Relaxed structures: CaSi

Films of CaSi with (001) faces were cut to different thicknesses. Each has the bulk's composition, and bare surfaces. The in-plane lattice was held at the bulk's, and all atoms relaxed.

The (001) surface of CaSi (Cmcm), 5.8 Å film, relaxed in PBE (CP2K):
6
Lattice="4.5325 0 0 -2.2663 5.3816 0 0 0 16.8666" pbc="T T F"
Ca 0 1.46 6.327
Si 0 4.731 6.464
Si 2.266 0.682 8.433
Ca 2.266 3.84 8.433
Si 0 4.731 10.402
Ca 0 1.46 10.539

The (001) surface of CaSi (Cmcm), 7.7 Å film, relaxed in PBE (CP2K):
8
Lattice="4.5325 0 0 -2.2663 5.3816 0 0 0 18.7999" pbc="T T F"
Ca 0 1.428 6.252
Si 0 4.684 6.392
Si 2.266 0.639 8.359
Ca 2.266 3.829 8.376
Ca 0 1.553 10.423
Si 0 4.743 10.441
Si 2.266 0.697 12.408
Ca 2.266 3.954 12.548
